Relaxed structures: FeCoSi

In FeCoSi, one Co atom in 9 was replaced by Ni, Ru or Rh. All runs used one cell of 27 atoms, in which the atoms and the lattice relaxed.

FeCoSi (started in P-62m), spin-polarized, relaxed in HSE06:
{"group": "P31m", "cell": {"a": 5.944, "c": 3.478}, "sites": [["Co", "3c", 0, 0.7518, 0.5006], ["Fe", "3c", 0, 0.4364, 0.9996], ["Si", "1a", 0, 0, 0.0007], ["Si", "2b", "1/3", "2/3", 0.4993]]}

Ni substituting for Co in FeCoSi (P-62m), 1 in 9, spin-polarized, relaxed in r2SCAN:
27
Lattice="-2.9606 -5.1144 -3.3794 -2.9606 5.1144 -3.3794 5.9209 0 -3.3792" pbc="T T T"
Co 0.753 -1.306 -8.468
Co 0.753 1.306 -8.468
Co -1.505 0 -8.425
Fe 1.721 -2.998 -6.757
Fe -1.217 -2.118 -6.755
Fe -3.49 0 -6.757
Si 0.044 0 -6.768
Fe 2.452 0 -6.76
Fe -1.217 2.118 -6.755
Fe 1.721 2.998 -6.757
Co -2.201 -3.817 -5.058
Si 0.001 -3.415 -5.063
Si -2.97 -1.717 -5.069
Si 2.955 -1.699 -5.074
Co 0.749 -1.302 -5.06
Ni -1.498 0 -5.084
Co 4.413 0 -5.078
Co 0.749 1.302 -5.06
Si -2.97 1.717 -5.069
Si 2.955 1.699 -5.074
Si 0.001 3.415 -5.063
Co -2.201 3.817 -5.058
Fe -1.223 -2.108 -3.385
Si 0.01 0 -3.37
Fe 2.455 0 -3.378
Si 5.897 0 -3.379
Fe -1.223 2.108 -3.385

Ni substituting for Co in FeCoSi (P-62m), 1 in 9, spin-polarized, relaxed in PBEsol:
27
Lattice="-2.9319 -5.062 -3.3705 -2.9319 5.062 -3.3705 5.8637 0 -3.3704" pbc="T T T"
Co 0.743 -1.294 -8.44
Co -1.491 0 -8.403
Co 0.743 1.294 -8.44
Fe 1.717 -2.981 -6.738
Fe -1.2 -2.08 -6.74
Fe -3.472 0 -6.738
Si 0.035 0 -6.748
Fe 2.409 0 -6.748
Fe -1.2 2.08 -6.74
Fe 1.717 2.981 -6.738
Si -0.001 -3.378 -5.05
Si -2.943 -1.695 -5.057
Si 2.928 -1.68 -5.059
Co 0.746 -1.287 -5.05
Ni -1.483 0 -5.063
Co 4.374 0 -5.071
Co 0.746 1.287 -5.05
Si -2.943 1.695 -5.057
Si 2.928 1.68 -5.059
Si -0.001 3.378 -5.05
Co -2.182 -3.774 -5.047
Co -2.182 3.774 -5.047
Fe -1.206 -2.075 -3.375
Si 0.021 0 -3.364
Fe 2.421 0 -3.367
Si 5.843 0 -3.37
Fe -1.206 2.075 -3.375

Ni substituting for Co in FeCoSi (P-62m), 1 in 9, spin-polarized, relaxed in HSE06:
27
Lattice="-2.9695 -5.1337 -3.5102 -2.9695 5.1337 -3.5102 5.9385 0 -3.5097" pbc="T T T"
Co 0.749 -1.265 -8.778
Co -1.459 0 -8.768
Co 0.749 1.265 -8.778
Fe -3.348 0 -7.054
Fe 1.669 -2.873 -7.016
Fe -1.315 -2.237 -7.009
Si 0.017 0 -7.017
Fe 2.602 0 -6.985
Fe -1.315 2.237 -7.009
Fe 1.669 2.873 -7.016
Si 0.001 -3.433 -5.277
Si -2.974 -1.698 -5.269
Si 2.974 -1.719 -5.251
Co 0.739 -1.278 -5.256
Ni -1.459 0 -5.276
Co 0.739 1.278 -5.256
Si -2.974 1.698 -5.269
Si 2.974 1.719 -5.251
Si 0.001 3.433 -5.277
Fe -1.312 -2.25 -3.527
Si -0.007 0 -3.512
Fe 2.606 0 -3.51
Si 5.936 0 -3.509
Fe -1.312 2.25 -3.527
Co 0.726 -1.275 -1.757
Co -1.471 0 -1.757
Co 0.726 1.275 -1.757

Ru substituting for Co in FeCoSi (P-62m), 1 in 9, spin-polarized, relaxed in r2SCAN:
27
Lattice="-3.0132 -5.1563 -3.3544 -3.0132 5.1563 -3.3544 6.028 0 -3.3557" pbc="T T T"
Co 0.743 -1.345 -8.435
Co 0.743 1.345 -8.435
Co -1.546 0 -8.18
Fe 1.724 -3.033 -6.68
Fe -1.177 -2.181 -6.712
Fe -3.686 0 -6.714
Si 0.226 0 -6.74
Fe 2.537 0 -6.745
Fe -1.177 2.181 -6.712
Fe 1.724 3.033 -6.68
Ru -1.532 0 -5.226
Si -3.078 -1.774 -5.059
Si 3.038 -1.683 -5.061
Si 3.038 1.683 -5.061
Si -3.078 1.774 -5.059
Co -2.251 -3.853 -5.017
Si -0.008 -3.436 -4.976
Co 0.826 -1.324 -5.001
Co 4.507 0 -5.037
Co 0.826 1.324 -5.001
Si -0.008 3.436 -4.976
Co -2.251 3.853 -5.017
Fe -1.262 -2.105 -3.39
Si -0.003 0 -3.358
Fe -1.262 2.105 -3.39
Fe 2.519 0 -3.308
Si 5.92 0 -3.323

Ru substituting for Co in FeCoSi (P-62m), 1 in 9, spin-polarized, relaxed in PBEsol:
27
Lattice="-2.9884 -5.1345 -3.3064 -2.9884 5.1345 -3.3064 5.9792 0 -3.3084" pbc="T T T"
Co 0.74 -1.346 -8.338
Co 0.74 1.346 -8.338
Co -1.535 0 -8.016
Si 0.253 0 -6.652
Fe 2.517 0 -6.683
Fe 1.701 -3.048 -6.596
Fe -1.112 -2.183 -6.602
Fe -3.707 0 -6.601
Fe -1.112 2.183 -6.602
Fe 1.701 3.048 -6.596
Ru -1.525 0 -5.174
Si -3.05 -1.786 -5.002
Si 3.001 -1.678 -5.006
Co 4.448 0 -4.991
Si 3.001 1.678 -5.006
Si -3.05 1.786 -5.002
Co -2.229 -3.841 -4.925
Si 0.008 -3.429 -4.872
Co 0.812 -1.32 -4.925
Co 0.812 1.32 -4.925
Si 0.008 3.429 -4.872
Co -2.229 3.841 -4.925
Fe -1.244 -2.048 -3.347
Si 0.013 0 -3.304
Si 5.808 0 -3.268
Fe -1.244 2.048 -3.347
Fe 2.487 0 -3.248

Ru substituting for Co in FeCoSi (P-62m), 1 in 9, spin-polarized, relaxed in HSE06:
27
Lattice="-3.0252 -5.1814 -3.4026 -3.0252 5.1814 -3.4026 6.0485 0 -3.4009" pbc="T T T"
Co 0.74 -1.342 -8.579
Co 0.74 1.342 -8.579
Co -1.537 0 -8.261
Fe 1.659 -2.974 -6.751
Fe -1.215 -2.229 -6.822
Fe -3.682 0 -6.837
Si 0.265 0 -6.83
Fe 2.605 0 -6.83
Fe -1.215 2.229 -6.822
Fe 1.659 2.974 -6.751
Ru -1.515 0 -5.339
Co -2.27 -3.889 -5.065
Si -0.01 -3.453 -5.062
Si -3.07 -1.76 -5.13
Si 3.079 -1.669 -5.132
Co 0.839 -1.303 -5.053
Co 0.839 1.303 -5.053
Si 3.079 1.669 -5.132
Si -3.07 1.76 -5.13
Si -0.01 3.453 -5.062
Co -2.27 3.889 -5.065
Fe -1.28 -2.185 -3.445
Si -0.068 0 -3.414
Fe 2.586 0 -3.368
Fe -1.28 2.185 -3.445
Si 5.875 0 -3.349
Co -1.499 0 -1.686

Rh substituting for Co in FeCoSi (P-62m), 1 in 9, spin-polarized, relaxed in r2SCAN:
27
Lattice="-2.9954 -5.1362 -3.3862 -2.9954 5.1362 -3.3862 5.9923 0 -3.3875" pbc="T T T"
Co 0.75 -1.312 -8.488
Co 0.75 1.312 -8.488
Co -1.528 0 -8.446
Fe 1.743 -3.012 -6.766
Fe -1.221 -2.159 -6.787
Fe -3.589 0 -6.802
Si 0.042 0 -6.801
Fe -1.221 2.159 -6.787
Fe 1.743 3.012 -6.766
Fe 2.435 0 -6.747
Co -2.224 -3.833 -5.059
Si 0.002 -3.425 -5.071
Si -3.039 -1.752 -5.075
Si 3.009 -1.703 -5.09
Co 0.797 -1.316 -5.08
Rh -1.535 0 -5.085
Co 0.797 1.316 -5.08
Si 3.009 1.703 -5.09
Si -3.039 1.752 -5.075
Si 0.002 3.425 -5.071
Co -2.224 3.833 -5.059
Fe -1.224 -2.136 -3.379
Si 0.067 0 -3.364
Fe 2.509 0 -3.38
Si 5.947 0 -3.387
Fe -1.224 2.136 -3.379
Co -1.514 0 -1.715

Rh substituting for Co in FeCoSi (P-62m), 1 in 9, spin-polarized, relaxed in PBEsol:
27
Lattice="-2.9667 -5.0882 -3.3698 -2.9667 5.0882 -3.3698 5.9352 0 -3.3713" pbc="T T T"
Co 0.74 -1.3 -8.458
Co 0.74 1.3 -8.458
Co -1.519 0 -8.375
Fe -1.192 -2.134 -6.759
Fe -3.588 0 -6.762
Si 0.059 0 -6.769
Fe -1.192 2.134 -6.759
Fe 1.719 -3.003 -6.735
Fe 2.395 0 -6.723
Fe 1.719 3.003 -6.735
Si 2.982 -1.685 -5.078
Co 0.793 -1.304 -5.056
Rh -1.522 0 -5.066
Co 0.793 1.304 -5.056
Si 2.982 1.685 -5.078
Co -2.198 -3.797 -5.022
Si 0.003 -3.394 -5.04
Si -3.013 -1.741 -5.041
Si -3.013 1.741 -5.041
Si 0.003 3.394 -5.04
Co -2.198 3.797 -5.022
Fe -1.191 -2.1 -3.358
Fe 2.479 0 -3.364
Si 5.849 0 -3.37
Fe -1.191 2.1 -3.358
Si 0.087 0 -3.348
Co -1.501 0 -1.733

Rh substituting for Co in FeCoSi (P-62m), 1 in 9, spin-polarized, relaxed in HSE06:
27
Lattice="-3.0061 -5.1646 -3.4738 -3.0061 5.1646 -3.4738 6.0196 0 -3.4803" pbc="T T T"
Co 0.756 -1.282 -8.714
Co -1.494 0 -8.672
Co 0.756 1.282 -8.714
Fe -3.495 0 -7.017
Si 0.06 0 -6.971
Fe 1.709 -2.909 -6.938
Fe -1.304 -2.241 -6.946
Fe 2.568 0 -6.898
Fe -1.304 2.241 -6.946
Fe 1.709 2.909 -6.938
Co -2.266 -3.876 -5.199
Si -0.003 -3.44 -5.216
Si -3.042 -1.733 -5.218
Si 3.037 -1.729 -5.202
Co 0.809 -1.304 -5.206
Rh -1.496 0 -5.23
Co 0.809 1.304 -5.206
Si -3.042 1.733 -5.218
Si 3.037 1.729 -5.202
Si -0.003 3.44 -5.216
Co -2.266 3.876 -5.199
Fe -1.314 -2.24 -3.489
Si 0.048 0 -3.465
Fe 2.652 0 -3.466
Si 5.984 0 -3.48
Fe -1.314 2.24 -3.489
Co -1.486 0 -1.745
